Computed properties of Ta4WC4 (I4/m)

This crystal was built from Ta4NbC4 (I4/m) by replacing Nb by W.

Structure relaxed by r2SCAN in the program VASP. Relaxed separately: the machine-learned potential MACE-MPA-0.

Computing times, on virtual CPUs of a shared Intel Xeon server
Method | k-points | One run
r2SCAN (VASP) | 9×9×9 | not given
r2SCAN (GPAW) | 9×9×9 | 3.3 min on 8 CPUs
OFR2 (VASP) | 9×9×9 | not given
MACE-MPA-0 | n/a | under 1 s on 1 CPU
One run is the wall time to compute the 9-atom cell from scratch, at fixed geometry with those k-points, plus any analysis of its bands, orbitals and charges, which differs between methods.

The formation energy's elemental references include diamond-cubic C. The density of states is a broadened average over interpolated bands, and can be 20% or more from the value at the Fermi level itself.

The crystal is tetragonal (I4/m). Its primitive cell in extended XYZ format, in Å:
9
Lattice="-3.4641 3.4641 2.2293 3.4641 -3.4641 2.2293 3.4641 3.4641 -2.2293" pbc="T T T"
C 4.855 0.677 0
C -1.391 2.788 2.229
C 0.677 2.073 0
C 2.788 1.391 2.229
W 0 0 0
Ta 2.744 1.358 0
Ta 0.72 2.106 2.229
Ta 1.358 4.184 0
Ta 2.106 -0.72 2.229

Property | Method and value
Formation energy (eV/atom) | r2SCAN gives −0.614, MACE-MPA-0 gives −0.549
Volume per atom (Å³) | r2SCAN gives 11.89, MACE-MPA-0 gives 11.98
Bulk modulus (GPa) | MACE-MPA-0 gives 304
Density of states at E_F (states/eV per atom) | r2SCAN gives 0.24

It has no band gap in r2SCAN, and the states at the Fermi level are mainly Ta d and W d.

At 0 K, MACE-MPA-0 finds no imaginary vibration in a supercell of 72 atoms.